Relaxed structures: Si2CGe

The amount of B in Si2CGe was varied, by putting it in place of one C atom (site 2 of 2) in cells of 32 and 16 atoms. In each cell the atoms and the lattice relaxed.

Si2CGe (P3m1), relaxed in r2SCAN (VASP):
{"group": "P3m1", "cell": {"a": 3.473, "c": 11.694}, "sites": [["C", "1a", 0, 0, 0.7278], ["C", "1c", "2/3", "1/3", 0.5171], ["Ge", "1b", "1/3", "2/3", 0.2659], ["Ge", "1c", "2/3", "1/3", 0.9774], ["Si", "1a", 0, 0, 0.565], ["Si", "1b", "1/3", "2/3", 0.0654], ["Si", "1c", "2/3", "1/3", 0.3548], ["Si", "1c", "2/3", "1/3", 0.7746]]}

Si2CGe (P3m1), relaxed in LAK (VASP):
{"group": "P3m1", "cell": {"a": 3.515, "c": 11.797}, "sites": [["C", "1a", 0, 0, 0.7269], ["C", "1c", "2/3", "1/3", 0.5164], ["Ge", "1b", "1/3", "2/3", 0.2667], ["Ge", "1c", "2/3", "1/3", 0.9782], ["Si", "1a", 0, 0, 0.5651], ["Si", "1b", "1/3", "2/3", 0.0653], ["Si", "1c", "2/3", "1/3", 0.3548], ["Si", "1c", "2/3", "1/3", 0.7746]]}

B substituting for C (site 2 of 2) in Si2CGe (P3m1), 12.5% B, relaxed in r2SCAN (VASP):
{"group": "P3m1", "cell": {"a": 6.933, "c": 11.797}, "sites": [["B", "1a", 0, 0, 0.5177], ["C", "1c", "2/3", "1/3", 0.7284], ["C", "3d", 0.002, 0.501, 0.5178], ["C", "3d", 0.1691, 0.3383, 0.7291], ["Ge", "1a", 0, 0, 0.976], ["Ge", "1b", "1/3", "2/3", 0.2668], ["Ge", "3d", 0.0009, 0.5004, 0.9763], ["Ge", "3d", 0.335, 0.1675, 0.2633], ["Si", "1a", 0, 0, 0.3509], ["Si", "1a", 0, 0, 0.7727], ["Si", "1b", "1/3", "2/3", 0.067], ["Si", "1c", "2/3", "1/3", 0.5661], ["Si", "3d", 0.0034, 0.5017, 0.7753], ["Si", "3d", 0.1672, 0.3343, 0.5651], ["Si", "3d", 0.3346, 0.1673, 0.0649], ["Si", "3d", 0.5005, 0.0011, 0.3569]]}

B substituting for C (site 2 of 2) in Si2CGe (P3m1), 12.5% B, relaxed in PBEsol (GPAW):
{"group": "P3m1", "cell": {"a": 6.9, "c": 11.872}, "sites": [["B", "1a", 0, 0, 0.5204], ["C", "1c", "2/3", "1/3", 0.728], ["C", "3d", 0.0019, 0.5009, 0.5205], ["C", "3d", 0.1691, 0.3382, 0.7284], ["Ge", "1a", 0, 0, 0.9718], ["Ge", "1b", "1/3", "2/3", 0.2683], ["Ge", "3d", 0.0018, 0.5009, 0.9731], ["Ge", "3d", 0.3349, 0.1674, 0.2633], ["Si", "1a", 0, 0, 0.3548], ["Si", "1a", 0, 0, 0.7679], ["Si", "1b", "1/3", "2/3", 0.0689], ["Si", "1c", "2/3", "1/3", 0.5662], ["Si", "3d", 0.0031, 0.5015, 0.7718], ["Si", "3d", 0.1677, 0.3354, 0.5653], ["Si", "3d", 0.3344, 0.1672, 0.0654], ["Si", "3d", 0.5011, 0.0022, 0.3607]]}

B substituting for C (site 2 of 2) in Si2CGe (P3m1), 12.5% B, relaxed in LAK (VASP):
{"group": "P3m1", "cell": {"a": 7.012, "c": 11.898}, "sites": [["B", "1a", 0, 0, 0.5175], ["C", "1c", "2/3", "1/3", 0.7273], ["C", "3d", 0.0023, 0.5012, 0.5172], ["C", "3d", 0.1694, 0.3388, 0.7282], ["Ge", "1a", 0, 0, 0.9765], ["Ge", "1b", "1/3", "2/3", 0.2674], ["Ge", "3d", 0.0005, 0.5002, 0.9769], ["Ge", "3d", 0.3347, 0.1674, 0.2643], ["Si", "1a", 0, 0, 0.3516], ["Si", "1a", 0, 0, 0.7724], ["Si", "1b", "1/3", "2/3", 0.0666], ["Si", "1c", "2/3", "1/3", 0.566], ["Si", "3d", 0.0036, 0.5018, 0.775], ["Si", "3d", 0.167, 0.334, 0.5652], ["Si", "3d", 0.3343, 0.1672, 0.0649], ["Si", "3d", 0.5004, 0.0008, 0.3573]]}

B substituting for C (site 2 of 2) in Si2CGe (P3m1), 25% B, relaxed in r2SCAN (VASP):
16
Lattice="1.7317 -2.9994 0 -3.4634 0 0 0 0 -23.7922" pbc="T T T"
Ge -1.732 -1 -23.439
Si -1.732 -1 -21.066
C 0 -2 -20.509
Si 0 -2 -18.606
C -1.732 -1 -18.04
Si -1.732 -1 -16.14
Ge 0 0 -15.072
Si 0 0 -12.721
Ge -1.732 -1 -11.638
Si -1.732 -1 -9.224
C 0 -2 -8.752
Si 0 -2 -6.774
B -1.732 -1 -6.205
Si -1.732 -1 -4.25
Ge 0 0 -3.075
Si 0 0 -0.726

B substituting for C (site 2 of 2) in Si2CGe (P3m1), 25% B, relaxed in PBEsol (GPAW):
16
Lattice="1.7229 -2.9841 0 -3.4457 0 0 0 0 -23.9276" pbc="T T T"
Ge -1.723 -0.995 -23.54
Si -1.723 -0.995 -21.148
C 0 -1.989 -20.624
Si 0 -1.989 -18.717
C -1.723 -0.995 -18.181
Si -1.723 -0.995 -16.286
Ge 0 0 -15.162
Si 0 0 -12.799
Ge -1.723 -0.995 -11.654
Si -1.723 -0.995 -9.216
C 0 -1.989 -8.79
Si 0 -1.989 -6.794
B -1.723 -0.995 -6.275
Si -1.723 -0.995 -4.324
Ge 0 0 -3.102
Si 0 0 -0.745

B substituting for C (site 2 of 2) in Si2CGe (P3m1), 25% B, relaxed in LAK (VASP):
16
Lattice="1.7541 -3.0382 0 -3.5082 0 0 0 0 -23.975" pbc="T T T"
Ge -1.754 -1.013 -23.642
Si -1.754 -1.013 -21.243
C 0 -2.025 -20.662
Si 0 -2.025 -18.753
C -1.754 -1.013 -18.165
Si -1.754 -1.013 -16.251
Ge 0 0 -15.193
Si 0 0 -12.808
Ge -1.754 -1.013 -11.738
Si -1.754 -1.013 -9.3
C 0 -2.025 -8.806
Si 0 -2.025 -6.83
B -1.754 -1.013 -6.242
Si -1.754 -1.013 -4.276
Ge 0 0 -3.11
Si 0 0 -0.727
